Relaxed structures: In2GaAlN4

In In2GaAlN4, every Ga atom was replaced by B, Sc or As. Each began in the structure of In2GaAlN4, and the atoms and the lattice relaxed within its symmetry.

In2GaAlN4 (Pm), relaxed in TPSS (VASP):
{"group": "Pm", "cell": {"a": 5.521, "b": 3.354, "c": 5.809, "beta": 90.04}, "sites": [["Al", "1a", 0.5046, 0, 0.6662], ["Ga", "1b", 0.5037, 0.5, 0.1666], ["In", "1a", 0.0038, 0, 0.9976], ["In", "1b", 0.0045, 0.5, 0.5027], ["N", "1a", 0.4009, 0, 0.9914], ["N", "1a", 0.8426, 0, 0.6656], ["N", "1b", 0.4032, 0.5, 0.5088], ["N", "1b", 0.8536, 0.5, 0.1677]]}

In2BAlN4 (Pm), unstable to distortion according to a learned potential, relaxed in PBE (VASP):
{"group": "Pm", "cell": {"a": 5.332, "b": 3.29, "c": 5.512, "beta": 91.34}, "sites": [["Al", "1a", 0.5088, 0, 0.3352], ["B", "1b", 0.5208, 0.5, 0.8055], ["In", "1a", 0.9996, 0, 0.991], ["In", "1b", 0.0118, 0.5, 0.5151], ["N", "1a", 0.4068, 0, 0.9782], ["N", "1a", 0.8544, 0, 0.3383], ["N", "1b", 0.4175, 0.5, 0.5322], ["N", "1b", 0.7972, 0.5, 0.838]]}

In2ScAlN4 (Pm), relaxed in PBE (VASP):
{"group": "Pm", "cell": {"a": 5.505, "b": 3.433, "c": 6.029, "beta": 90.25}, "sites": [["Al", "1a", 0.4992, 0, 0.6701], ["In", "1a", 0.0014, 0, 0.9912], ["In", "1b", 0.0009, 0.5, 0.5068], ["N", "1a", 0.3998, 0, 0.9778], ["N", "1a", 0.8442, 0, 0.6654], ["N", "1b", 0.4016, 0.5, 0.521], ["N", "1b", 0.8734, 0.5, 0.1689], ["Sc", "1b", 0.4963, 0.5, 0.1656]]}

In2AsAlN4 (Pm), relaxed in TPSS (VASP) (doubtful: this method may have relaxed the cell to another structure than the given one):
{"group": "Pm", "cell": {"a": 5.464, "b": 3.237, "c": 6.397, "beta": 90.85}, "sites": [["Al", "1a", 0.4825, 0, 0.6927], ["As", "1b", 0.5486, 0.5, 0.1629], ["In", "1a", 0.0324, 0, 0.9245], ["In", "1b", 0.9841, 0.5, 0.4702], ["N", "1a", 0.4496, 0, 0.9978], ["N", "1a", 0.8126, 0, 0.6354], ["N", "1b", 0.3113, 0.5, 0.6537], ["N", "1b", 0.8955, 0.5, 0.1296]]}

In2ScAlN4 (Pm), held on the lattice of In2GaAlN4, relaxed in PBE (VASP):
{"group": "Pm", "cell": {"a": 5.529, "b": 3.367, "c": 5.833, "beta": 90.04}, "sites": [["Al", "1a", 0.4999, 0, 0.669], ["In", "1a", 0.0056, 0, 0.9913], ["In", "1b", 0.0051, 0.5, 0.5072], ["N", "1a", 0.3962, 0, 0.9793], ["N", "1a", 0.8401, 0, 0.6635], ["N", "1b", 0.3992, 0.5, 0.5223], ["N", "1b", 0.8709, 0.5, 0.1678], ["Sc", "1b", 0.4997, 0.5, 0.1663]]}
